Relaxed structures: TaAu5

Hydrostatic pressure was applied to TaAu5. The atoms and the lattice relaxed at each pressure.

TaAu5 (C2/m), relaxed in MS1 (VASP):
{"group": "C2/m", "cell": {"a": 12.276, "b": 2.849, "c": 6.025, "beta": 104.39}, "sites": [["Au", "2c", 0, 0, 0.5], ["Au", "4i", 0.1616, 0.5, 0.8375], ["Au", "4i", 0.165, 0.5, 0.3274], ["Ta", "2a", 0, 0, 0]]}

TaAu5 (C2/m), relaxed in r2SCAN+SOC (our DFT code):
{"group": "C2/m", "cell": {"a": 12.291, "b": 2.869, "c": 6.144, "beta": 104.75}, "sites": [["Au", "2c", 0, 0, 0.5], ["Au", "4i", 0.1607, 0.5, 0.8381], ["Au", "4i", 0.1651, 0.5, 0.3266], ["Ta", "2a", 0, 0, 0]]}

TaAu5 (C2/m), relaxed in HSE06 (our DFT code):
{"group": "C2/m", "cell": {"a": 12.421, "b": 2.877, "c": 6.092, "beta": 104.41}, "sites": [["Au", "2c", 0, 0, 0.5], ["Au", "4i", 0.1616, 0.5, 0.8377], ["Au", "4i", 0.1644, 0.5, 0.3272], ["Ta", "2a", 0, 0, 0]]}

TaAu5 (C2/m), relaxed in HISS+SOC (our DFT code):
{"group": "C2/m", "cell": {"a": 12.411, "b": 2.868, "c": 6.011, "beta": 104.09}, "sites": [["Au", "2c", 0, 0, 0.5], ["Au", "4i", 0.1622, 0.5, 0.8366], ["Au", "4i", 0.1641, 0.5, 0.328], ["Ta", "2a", 0, 0, 0]]}

TaAu5 (C2/m), relaxed in LDA (SIESTA):
{"group": "C2/m", "cell": {"a": 12.167, "b": 2.861, "c": 5.97, "beta": 104.27}, "sites": [["Au", "2c", 0, 0, 0.5], ["Au", "4i", 0.1627, 0.5, 0.8367], ["Au", "4i", 0.1649, 0.5, 0.3284], ["Ta", "2a", 0, 0, 0]]}

TaAu5 (C2/m), at 3 GPa, relaxed in r2SCAN (our DFT code):
{"group": "C2/m", "cell": {"a": 12.269, "b": 2.864, "c": 6.107, "beta": 104.65}, "sites": [["Au", "2c", 0, 0, 0.5], ["Au", "4i", 0.161, 0.5, 0.838], ["Au", "4i", 0.1652, 0.5, 0.3271], ["Ta", "2a", 0, 0, 0]]}

TaAu5 (C2/m), at 3 GPa, relaxed in PBEsol (our DFT code):
{"group": "C2/m", "cell": {"a": 12.282, "b": 2.849, "c": 5.953, "beta": 104.12}, "sites": [["Au", "2c", 0, 0, 0.5], ["Au", "4i", 0.1623, 0.5, 0.8369], ["Au", "4i", 0.165, 0.5, 0.3282], ["Ta", "2a", 0, 0, 0]]}

TaAu5 (C2/m), at 3 GPa, relaxed in HSE06 (our DFT code):
{"group": "C2/m", "cell": {"a": 12.373, "b": 2.864, "c": 6.026, "beta": 104.24}, "sites": [["Au", "2c", 0, 0, 0.5], ["Au", "4i", 0.1622, 0.5, 0.837], ["Au", "4i", 0.1645, 0.5, 0.328], ["Ta", "2a", 0, 0, 0]]}

TaAu5 (C2/m), at 3 GPa, relaxed in HISS+SOC (our DFT code):
{"group": "C2/m", "cell": {"a": 12.363, "b": 2.855, "c": 5.956, "beta": 103.98}, "sites": [["Au", "2c", 0, 0, 0.5], ["Au", "4i", 0.1627, 0.5, 0.8361], ["Au", "4i", 0.1644, 0.5, 0.3285], ["Ta", "2a", 0, 0, 0]]}

TaAu5 (C2/m), at 3 GPa, relaxed in LDA (SIESTA):
{"group": "C2/m", "cell": {"a": 12.145, "b": 2.848, "c": 5.918, "beta": 104.14}, "sites": [["Au", "2c", 0, 0, 0.5], ["Au", "4i", 0.163, 0.5, 0.8363], ["Au", "4i", 0.1649, 0.5, 0.3288], ["Ta", "2a", 0, 0, 0]]}

TaAu5 (C2/m), at 6 GPa, relaxed in r2SCAN (our DFT code):
{"group": "C2/m", "cell": {"a": 12.229, "b": 2.852, "c": 6.046, "beta": 104.49}, "sites": [["Au", "2c", 0, 0, 0.5], ["Au", "4i", 0.1616, 0.5, 0.8374], ["Au", "4i", 0.1653, 0.5, 0.3278], ["Ta", "2a", 0, 0, 0]]}

TaAu5 (C2/m), at 6 GPa, relaxed in PBEsol (our DFT code):
{"group": "C2/m", "cell": {"a": 12.241, "b": 2.837, "c": 5.906, "beta": 104.02}, "sites": [["Au", "2c", 0, 0, 0.5], ["Au", "4i", 0.1627, 0.5, 0.8365], ["Au", "4i", 0.1651, 0.5, 0.3287], ["Ta", "2a", 0, 0, 0]]}

TaAu5 (C2/m), at 6 GPa, relaxed in HSE06 (our DFT code):
{"group": "C2/m", "cell": {"a": 12.328, "b": 2.853, "c": 5.968, "beta": 104.1}, "sites": [["Au", "2c", 0, 0, 0.5], ["Au", "4i", 0.1627, 0.5, 0.8365], ["Au", "4i", 0.1646, 0.5, 0.3287], ["Ta", "2a", 0, 0, 0]]}

TaAu5 (C2/m), at 6 GPa, relaxed in HISS+SOC (our DFT code):
{"group": "C2/m", "cell": {"a": 12.323, "b": 2.843, "c": 5.906, "beta": 103.85}, "sites": [["Au", "2c", 0, 0, 0.5], ["Au", "4i", 0.1631, 0.5, 0.8357], ["Au", "4i", 0.1644, 0.5, 0.3291], ["Ta", "2a", 0, 0, 0]]}

TaAu5 (C2/m), at 6 GPa, relaxed in LDA (SIESTA):
{"group": "C2/m", "cell": {"a": 12.114, "b": 2.836, "c": 5.879, "beta": 104.04}, "sites": [["Au", "2c", 0, 0, 0.5], ["Au", "4i", 0.1632, 0.5, 0.8361], ["Au", "4i", 0.1649, 0.5, 0.3291], ["Ta", "2a", 0, 0, 0]]}

TaAu5 (C2/m), at 9 GPa, relaxed in r2SCAN (our DFT code):
{"group": "C2/m", "cell": {"a": 12.194, "b": 2.842, "c": 5.991, "beta": 104.35}, "sites": [["Au", "2c", 0, 0, 0.5], ["Au", "4i", 0.1621, 0.5, 0.8369], ["Au", "4i", 0.1653, 0.5, 0.3284], ["Ta", "2a", 0, 0, 0]]}

TaAu5 (C2/m), at 9 GPa, relaxed in PBEsol (our DFT code):
{"group": "C2/m", "cell": {"a": 12.201, "b": 2.827, "c": 5.865, "beta": 103.95}, "sites": [["Au", "2c", 0, 0, 0.5], ["Au", "4i", 0.163, 0.5, 0.8362], ["Au", "4i", 0.1651, 0.5, 0.3291], ["Ta", "2a", 0, 0, 0]]}

TaAu5 (C2/m), at 9 GPa, relaxed in HSE06 (our DFT code):
{"group": "C2/m", "cell": {"a": 12.285, "b": 2.841, "c": 5.922, "beta": 104.0}, "sites": [["Au", "2c", 0, 0, 0.5], ["Au", "4i", 0.1631, 0.5, 0.8361], ["Au", "4i", 0.1647, 0.5, 0.3291], ["Ta", "2a", 0, 0, 0]]}

TaAu5 (C2/m), at 9 GPa, relaxed in HISS+SOC (our DFT code):
{"group": "C2/m", "cell": {"a": 12.278, "b": 2.832, "c": 5.865, "beta": 103.78}, "sites": [["Au", "2c", 0, 0, 0.5], ["Au", "4i", 0.1634, 0.5, 0.8354], ["Au", "4i", 0.1645, 0.5, 0.3295], ["Ta", "2a", 0, 0, 0]]}

TaAu5 (C2/m), at 9 GPa, relaxed in LDA (SIESTA):
{"group": "C2/m", "cell": {"a": 12.096, "b": 2.824, "c": 5.837, "beta": 103.97}, "sites": [["Au", "2c", 0, 0, 0.5], ["Au", "4i", 0.1635, 0.5, 0.836], ["Au", "4i", 0.1649, 0.5, 0.3296], ["Ta", "2a", 0, 0, 0]]}

TaAu5 (C2/m), at 12 GPa, relaxed in r2SCAN (our DFT code):
{"group": "C2/m", "cell": {"a": 12.161, "b": 2.831, "c": 5.943, "beta": 104.24}, "sites": [["Au", "2c", 0, 0, 0.5], ["Au", "4i", 0.1625, 0.5, 0.8365], ["Au", "4i", 0.1653, 0.5, 0.3288], ["Ta", "2a", 0, 0, 0]]}

TaAu5 (C2/m), at 12 GPa, relaxed in PBEsol (our DFT code):
{"group": "C2/m", "cell": {"a": 12.164, "b": 2.815, "c": 5.831, "beta": 103.89}, "sites": [["Au", "2c", 0, 0, 0.5], ["Au", "4i", 0.1633, 0.5, 0.8359], ["Au", "4i", 0.1652, 0.5, 0.3294], ["Ta", "2a", 0, 0, 0]]}

TaAu5 (C2/m), at 12 GPa, relaxed in MS1 (VASP):
{"group": "C2/m", "cell": {"a": 12.127, "b": 2.807, "c": 5.831, "beta": 103.93}, "sites": [["Au", "2c", 0, 0, 0.5], ["Au", "4i", 0.1632, 0.5, 0.8359], ["Au", "4i", 0.1651, 0.5, 0.3293], ["Ta", "2a", 0, 0, 0]]}

TaAu5 (C2/m), at 12 GPa, relaxed in r2SCAN+SOC (our DFT code):
{"group": "C2/m", "cell": {"a": 12.153, "b": 2.827, "c": 5.912, "beta": 104.13}, "sites": [["Au", "2c", 0, 0, 0.5], ["Au", "4i", 0.1627, 0.5, 0.836], ["Au", "4i", 0.1652, 0.5, 0.3289], ["Ta", "2a", 0, 0, 0]]}

TaAu5 (C2/m), at 12 GPa, relaxed in HSE06 (our DFT code):
{"group": "C2/m", "cell": {"a": 12.248, "b": 2.829, "c": 5.88, "beta": 103.92}, "sites": [["Au", "2c", 0, 0, 0.5], ["Au", "4i", 0.1634, 0.5, 0.8358], ["Au", "4i", 0.1648, 0.5, 0.3295], ["Ta", "2a", 0, 0, 0]]}

TaAu5 (C2/m), at 12 GPa, relaxed in HISS+SOC (our DFT code):
{"group": "C2/m", "cell": {"a": 12.24, "b": 2.821, "c": 5.829, "beta": 103.72}, "sites": [["Au", "2c", 0, 0, 0.5], ["Au", "4i", 0.1636, 0.5, 0.8352], ["Au", "4i", 0.1646, 0.5, 0.3298], ["Ta", "2a", 0, 0, 0]]}

TaAu5 (C2/m), at 12 GPa, relaxed in LDA (SIESTA):
{"group": "C2/m", "cell": {"a": 12.059, "b": 2.814, "c": 5.808, "beta": 103.94}, "sites": [["Au", "2c", 0, 0, 0.5], ["Au", "4i", 0.1636, 0.5, 0.8358], ["Au", "4i", 0.165, 0.5, 0.3297], ["Ta", "2a", 0, 0, 0]]}
